SrCaMgS3 (C2/c)

SrCaMgS3 was modelled from Ca2MgSe3 (Immm) by replacing 50% of the Ca by Sr in an ordered pattern, then replacing Se by S.

HSE06: hybrid DFT (our DFT code), gave the structure
G0W0@r2SCAN: many-body GW (VASP), at the HSE06 geometry

Computing times, on virtual CPUs of a shared AMD EPYC server
Method | k-points | One run
HSE06 (our DFT code) | 4×4×4 | 83 s on 2 CPUs
r2SCAN (our DFT code) | 4×4×4 | 58 s on 1 CPU
r2SCAN+SOC (our DFT code) | 4×4×4 | 1.7 min on 2 CPUs
CAM-B3LYP (our DFT code) | 3×3×3 | 89 s on 1 CPU
G0W0@r2SCAN (VASP) | 3×3×2 | not given
evGW@r2SCAN (VASP) | 2×2×2 | not given
One run is the wall time to compute the 12-atom cell from scratch, at fixed geometry with those k-points, plus any analysis of its bands, orbitals and charges, which differs between methods. Semilocal runs correct the energies, forces and stresses of CAM-B3LYP (our DFT code) for a coarse k-mesh, and a single run's time leaves them out.

The G0W0@r2SCAN k-mesh misses a band edge, which was reached by a step of 0.28 eV along the r2SCAN bands. The formation energy's elemental references include the S8 molecule.

The crystal is monoclinic (C2/c). Its primitive cell in extended XYZ format, in Å:
12
Lattice="-1.9907 -2.8678 -5.9894 1.9907 2.8678 -5.9894 3.9726 -5.7294 0" pbc="T T T"
Mg 0 0 -11.952
Mg 1.986 -2.865 -6.016
Sr 1.986 -2.865 -2.041
Sr 0 0 -3.949
Ca 0 0 -7.963
Ca 1.986 -2.865 -10.005
S 1.984 -5.731 -5.989
S 1.989 0.002 -5.989
S 4.025 -2.797 -4.185
S -0.052 -2.932 -4.185
S 3.925 -2.929 -7.793
S 0.048 -2.801 -7.793

Method | Band gap (eV) | Formation energy (eV/atom) | Volume per atom (Å³)
HSE06 | 3.62 | −2.009 | 22.76
G0W0@r2SCAN | 4.39 | n/a | n/a

In HSE06 the gap is indirect. evGW@r2SCAN tends to overestimate gaps. The self-consistent evGW@r2SCAN in the program VASP gives a band gap of 4.70 eV. CAM-B3LYP typically makes a semiconductor's gap 2.5 eV too wide. The hybrid CAM-B3LYP in our DFT code disagrees on the band gap, giving 6.57 eV. LDA in the program VASP disagrees on the band gap, giving 2.28 eV.

At 0 K, HSE06 finds it unstable, with imaginary vibration at the zone centre (down to 88i cm⁻¹).